Relaxed structures: HfTiS2Se2

Sheets with different numbers of (100) layers were taken from layered HfTiS2Se2, stacked as in the bulk. Indices refer to the conventional cell of the ordered crystal (C2/m). Each sheet stands free in vacuum, and its atoms and in-plane lattice relaxed.

A sheet of HfTiS2Se2 (C2/m), 1 layer, relaxed in HSE06+D3 (VASP):
6
Lattice="6.1956 0 0 0 3.5819 0 0 0 16.1765" pbc="T T F"
Se 5.237 1.791 6.53
S 1.996 0 6.697
Ti 0 0 8.088
Hf 3.098 1.791 8.088
S 4.2 0 9.48
Se 0.959 1.791 9.646

A sheet of HfTiS2Se2 (C2/m), 2 layers, relaxed in HSE06+D3 (VASP):
12
Lattice="6.1898 0 0 0 3.5786 0 0 0 22.1516" pbc="T T F"
Se 5.234 1.789 6.434
S 1.996 0 6.603
Ti 0 0 8
Hf 3.1 1.789 7.99
S 4.197 0 9.387
Se 0.96 1.789 9.548
Se 2.146 0 12.604
S 5.099 1.789 12.764
Hf 0.006 0 14.162
Ti 3.106 1.789 14.152
S 1.111 1.789 15.548
Se 4.062 0 15.718

A sheet of HfTiS2Se2 (C2/m), 4 layers, relaxed in HSE06+D3 (VASP):
24
Lattice="6.1872 0 0 0 3.5773 0 0 0 34.1017" pbc="T T F"
Se 5.233 1.789 6.268
S 1.996 0 6.437
Ti 0.001 0 7.833
Hf 3.1 1.789 7.826
S 4.198 0 9.223
Se 0.961 1.789 9.383
Se 2.148 0 12.428
S 5.098 1.789 12.591
Hf 0.011 0 13.982
Ti 3.105 1.789 13.983
S 1.112 1.789 15.375
Se 4.062 0 15.537
Se 5.253 1.789 18.565
S 2.016 0 18.727
Ti 0.023 0 20.119
Hf 3.117 1.789 20.119
S 4.218 0 21.511
Se 0.98 1.789 21.674
Se 2.167 0 24.719
S 5.117 1.789 24.879
Hf 0.028 0 26.276
Ti 3.127 1.789 26.268
S 1.132 1.789 27.665
Se 4.082 0 27.834
